Trigonal BVCSn from first principles

BVCSn was derived from BVCGe (R3m; itself made from SiC by substitution) by replacing Ge by Sn.

VASP relaxed the cell in PBE+D3(BJ), with PBE PAW potentials (B, C, V_sv, Sn_d), a 520 eV cutoff, Gaussian smearing of 0.1 eV. That geometry also served for r2SCAN+rVV10 (VASP).

Computing times, on virtual CPUs of a shared server
Method | k-points | One run
PBE+D3(BJ) (VASP) | 16×16×16 | 2.7 min on 1 CPU
r2SCAN+rVV10 (VASP) | 16×16×16 | 3.7 min on 2 CPUs
One run is the wall time to compute the 4-atom cell from scratch, at fixed geometry with those k-points, plus any analysis of its bands, orbitals and charges, which differs between methods.

A machine-learned potential finds that this structure, once disturbed, distorts and gains at least 118 meV per atom. The density of states is a broadened average over interpolated bands, and can be 20% or more from the value at the Fermi level itself. The formation energy's elemental references include diamond-cubic C. The Fermi velocity is from interpolated bands, which at times puts it 10 to 20% too low.

{"space_group": "R3m (No. 160, hexagonal axes)", "abc_angstrom": [2.846, 2.846, 21.124], "angles": [90, 90, 120], "sites": [["B", "3a", 0, 0, 0.1576], ["C", "3a", 0, 0, 0.4874], ["V", "3a", 0, 0, 0.5772], ["Sn", "3a", 0, 0, 0.0278]]}

Formation energy (eV/atom): PBE+D3(BJ) gives 0.239
Volume per atom (Å³): PBE+D3(BJ) gives 12.35
Density of states at E_F (states/eV per atom): PBE+D3(BJ) gives 0.55, r2SCAN+rVV10 gives 0.47
Mean Fermi velocity (10⁵ m/s): PBE+D3(BJ) gives 2.2, r2SCAN+rVV10 gives 2.4

It has no band gap in PBE+D3(BJ), and the states at the Fermi level are mainly V d.

In PBE+D3(BJ) it is unstable against its elements.